Computed properties of Nb2AsP (Pmn21)

Nb2AsP was derived from NbP (I41md) by making a 2 + 2 superlattice of P and As (100) planes.

We optimised the atoms and lattice with plane-wave PBEsol in GPAW, keeping the symmetry. For comparison we relaxed it with the machine-learned potential MACE-MPA-0.

Computing times, on virtual CPUs of a shared server
Method | k-points | One run
PBEsol (GPAW) | 8×4×2 | 4 min on 6 CPUs
MACE-MPA-0 | n/a | under 1 s on 1 CPU
One run is the wall time to compute the 16-atom cell from scratch, at fixed geometry with those k-points, plus any analysis of its bands, orbitals and charges, which differs between methods.

The formation energy's elemental references include orthorhombic P.

Method | Formation energy (eV/atom) | Volume per atom (Å³) | Bulk modulus (GPa)
PBEsol | −0.930 | 16.32 | n/a
MACE-MPA-0 | −0.816 | 16.48 | 194

It has no band gap in PBEsol.

At 0 K, MACE-MPA-0 finds no imaginary vibration in a supercell of 32 atoms.

The crystal is orthorhombic (Pmn21). Its primitive cell in extended XYZ format, in Å:
16
Lattice="0 3.3763 0 0 0 6.7812 11.4045 0 0" pbc="T T T"
As 10.466 0 6.779
As 4.764 1.688 1.697
As 7.626 1.688 6.781
As 1.924 0 1.695
P 10.466 0 3.401
P 4.764 1.688 5.076
P 7.61 1.688 3.401
P 1.907 0 5.076
Nb 5.668 0 6.72
Nb 5.72 0 3.442
Nb 11.37 1.688 1.756
Nb 0.018 1.688 5.035
Nb 2.845 1.688 6.701
Nb 2.852 1.688 3.459
Nb 8.547 0 1.776
Nb 8.554 0 5.018